Computed properties of Cd4SnSe2Te3 (Imm2)

Cd4SnSe2Te3 was modelled from Pb4SnSe2Te3 (Imm2; itself made from PbTe by substitution) by replacing Pb by Cd.

How was it computed?
r2SCAN: meta-GGA DFT (VASP), gave the structure
PBEsol: plane-wave DFT (VASP), relaxed for itself
PET-OMAD-S: machine-learned potential, relaxed for itself

Computing times, on virtual CPUs of a shared Intel Xeon server
Method | k-points | One run
r2SCAN (VASP) | 7×7×7 | not given
r2SCAN (GPAW) | 7×7×7 | 25 min on 8 CPUs
PBEsol (VASP) | 7×7×7 | not given
HSE06 (VASP) | 4×4×4 | not given
PET-OMAD-S | n/a | under 1 s on 1 CPU
One run is the wall time to compute the 10-atom cell from scratch, at fixed geometry with those k-points, plus any analysis of its bands, orbitals and charges, which differs between methods.

A machine-learned potential finds that this structure, once disturbed, distorts and gains at least 25 meV per atom. The density of states is a broadened average over interpolated bands, and can be 20% or more from the value at the Fermi level itself.

Where are the atoms?
The crystal is orthorhombic (Imm2). Its primitive cell in POSCAR format:
Cd4SnSe2Te3
1.0
0 4.2372 0
0 0 -5.9771
-10.5698 -2.1186 2.9886
Se Sn Te Cd
2 1 3 4
Direct
0.202 0.202 0.404
0.6026 0.6026 0.2052
0.6075 0.1075 0.215
0.0002 0.0002 0.0004
0.4001 0.4001 0.8002
0.7949 0.7949 0.5898
0.7974 0.2974 0.5949
0.1937 0.6937 0.3875
0.0045 0.5045 0.0091
0.397 0.897 0.794

What does the calculation predict?
Property | r2SCAN | PBEsol | PET-OMAD-S
Formation energy (eV/atom) | −0.453 | −0.346 | −0.342
Volume per atom (Å³) | 26.77 | 25.84 | 25.79
Bulk modulus (GPa) | n/a | n/a | 56
Density of states at E_F (states/eV per atom) | 0.16 | 0.18 | n/a

It has no band gap in r2SCAN.

What is known of its stability?
At 0 K, PET-OMAD-S finds no imaginary vibration in a supercell of 80 atoms.